Relaxed structures: ZrTi2N3

Films of ZrTi2N3 with (110) faces were cut to different thicknesses. Each has the bulk's composition, and bare surfaces. Indices refer to the conventional cell of the ordered crystal (I4/mmm). On the cubic axes of the simpler crystal in which Ti and Zr aren't told apart, (110) is of the type {100}. The in-plane lattice was held at the bulk's, and all atoms relaxed.

The (110) surface of ZrTi2N3 (I4/mmm), 4.4 Å film, relaxed in PBE (Quantum ESPRESSO):
12
Lattice="6.9302 -0.0023 0 -1.3954 4.1728 0 0 0 15.1987" pbc="T T F"
N 0 0 6.514
N 4.1 1.371 6.474
Zr -0.698 2.086 6.513
N 1.435 2.8 6.474
Ti 2.149 0.719 6.651
Ti 3.386 3.452 6.651
Ti 4.083 1.365 8.548
Ti 1.451 2.805 8.548
Zr 0 0 8.686
N 2.133 0.713 8.725
N -0.698 2.086 8.685
N 3.402 3.457 8.725

The (110) surface of ZrTi2N3 (I4/mmm), 6.6 Å film, relaxed in PBE (Quantum ESPRESSO):
18
Lattice="6.9302 -0.0023 0 -1.3954 4.1728 0 0 0 17.3975" pbc="T T F"
N 0 0 6.366
N 4.093 1.369 6.487
Zr -0.698 2.086 6.537
N 1.442 2.802 6.487
Ti 2.154 0.72 6.705
Ti 3.381 3.45 6.705
Zr 0 0 8.699
N 2.121 0.709 8.699
Ti 4.117 1.377 8.699
N -0.698 2.086 8.699
Ti 1.418 2.794 8.699
N 3.413 3.461 8.699
Ti 2.154 0.72 10.692
Ti 3.381 3.45 10.692
N 4.093 1.369 10.911
Zr -0.698 2.086 10.86
N 1.442 2.802 10.911
N 0 0 11.031

The (110) surface of ZrTi2N3 (I4/mmm), 8.8 Å film, relaxed in PBE (Quantum ESPRESSO):
24
Lattice="6.9302 -0.0023 0 -1.3954 4.1728 0 0 0 19.5962" pbc="T T F"
N 0 0 6.39
N 4.095 1.369 6.538
Zr -0.698 2.086 6.511
N 1.44 2.801 6.538
Ti 2.154 0.72 6.716
Ti 3.38 3.45 6.716
N -0.698 2.086 8.616
Zr 0 0 8.715
N 2.129 0.712 8.706
N 3.406 3.459 8.706
Ti 4.108 1.374 8.76
Ti 1.426 2.797 8.76
Ti 2.124 0.71 10.836
Ti 3.411 3.46 10.836
N 4.104 1.372 10.89
Zr -0.698 2.086 10.881
N 1.431 2.798 10.89
N 0 0 10.98
Ti 4.078 1.364 12.881
Ti 1.457 2.807 12.881
Zr 0 0 13.085
N 2.138 0.715 13.059
N 3.397 3.456 13.059
N -0.698 2.086 13.206
